Relaxed structures: Ru2Pt

Films of Ru2Pt with (010) faces were cut to different thicknesses. Each has the bulk's composition, and bare surfaces. The in-plane lattice was held at the bulk's, and all atoms relaxed.

The (010) surface of Ru2Pt (Immm), 3.8 Å film, relaxed in PBE (Quantum ESPRESSO):
6
Lattice="8.2714 0 0 0 2.725 0 0 0 14.9125" pbc="T T F"
Pt 0 1.363 6.4
Ru 2.819 1.363 6.688
Ru 5.452 1.363 6.688
Ru 1.317 0 8.225
Ru 6.955 0 8.225
Pt 4.136 0 8.513

The (010) surface of Ru2Pt (Immm), 3.8 Å film, relaxed in r2SCAN (our DFT code):
6
Lattice="8.2274 0 0 0 2.7081 0 0 0 14.9125" pbc="T T F"
Pt 0 1.354 6.412
Ru 2.801 1.354 6.695
Ru 5.426 1.354 6.695
Ru 1.313 0 8.217
Ru 6.915 0 8.217
Pt 4.114 0 8.501

The (010) surface of Ru2Pt (Immm), 5.7 Å film, relaxed in PBE (Quantum ESPRESSO):
9
Lattice="8.2714 0 0 0 2.725 0 0 0 16.825" pbc="T T F"
Pt 0 1.363 6.513
Ru 2.725 1.363 6.612
Ru 5.546 1.363 6.612
Ru 1.411 0 8.412
Pt 4.136 0 8.412
Ru 6.861 0 8.412
Ru 2.725 1.363 10.213
Ru 5.546 1.363 10.213
Pt 0 1.363 10.312

The (010) surface of Ru2Pt (Immm), 5.7 Å film, relaxed in r2SCAN (our DFT code):
9
Lattice="8.2274 0 0 0 2.7081 0 0 0 16.825" pbc="T T F"
Pt 0 1.354 6.523
Ru 2.703 1.354 6.628
Ru 5.524 1.354 6.628
Ru 1.404 0 8.412
Pt 4.114 0 8.412
Ru 6.823 0 8.412
Ru 2.703 1.354 10.197
Ru 5.524 1.354 10.197
Pt 0 1.354 10.302

The (010) surface of Ru2Pt (Immm), 7.6 Å film, relaxed in PBE (Quantum ESPRESSO):
12
Lattice="8.2714 0 0 0 2.725 0 0 0 18.7375" pbc="T T F"
Pt 0 1.363 6.54
Ru 2.747 1.363 6.6
Ru 5.524 1.363 6.6
Ru 1.458 0 8.38
Pt 4.136 0 8.424
Ru 6.813 0 8.38
Pt 0 1.363 10.314
Ru 2.677 1.363 10.358
Ru 5.594 1.363 10.358
Ru 1.388 0 12.138
Ru 6.883 0 12.138
Pt 4.136 0 12.198

The (010) surface of Ru2Pt (Immm), 7.6 Å film, relaxed in r2SCAN (our DFT code):
12
Lattice="8.2274 0 0 0 2.7081 0 0 0 18.7375" pbc="T T F"
Pt 0 1.354 6.56
Ru 2.721 1.354 6.621
Ru 5.506 1.354 6.621
Ru 1.452 0 8.388
Pt 4.114 0 8.42
Ru 6.775 0 8.388
Pt 0 1.354 10.317
Ru 2.661 1.354 10.349
Ru 5.566 1.354 10.349
Ru 1.393 0 12.117
Ru 6.835 0 12.117
Pt 4.114 0 12.177

The (010) surface of Ru2Pt (Immm), 9.6 Å film, relaxed in PBE (Quantum ESPRESSO):
15
Lattice="8.2714 0 0 0 2.725 0 0 0 20.65" pbc="T T F"
Pt 0 1.363 6.513
Ru 2.734 1.363 6.609
Ru 5.538 1.363 6.609
Ru 1.431 0 8.388
Pt 4.136 0 8.418
Ru 6.84 0 8.388
Pt 0 1.363 10.325
Ru 2.663 1.363 10.325
Ru 5.608 1.363 10.325
Pt 4.136 0 12.232
Ru 1.431 0 12.262
Ru 6.84 0 12.262
Ru 2.734 1.363 14.04
Ru 5.538 1.363 14.04
Pt 0 1.363 14.137

The (010) surface of Ru2Pt (Immm), 9.6 Å film, relaxed in r2SCAN (our DFT code):
15
Lattice="8.2274 0 0 0 2.7081 0 0 0 20.65" pbc="T T F"
Pt 0 1.354 6.539
Ru 2.712 1.354 6.637
Ru 5.516 1.354 6.637
Ru 1.426 0 8.401
Pt 4.114 0 8.428
Ru 6.802 0 8.401
Pt 0 1.354 10.325
Ru 2.645 1.354 10.325
Ru 5.583 1.354 10.325
Ru 1.426 0 12.248
Pt 4.114 0 12.222
Ru 6.802 0 12.248
Ru 2.712 1.354 14.013
Ru 5.516 1.354 14.013
Pt 0 1.354 14.111
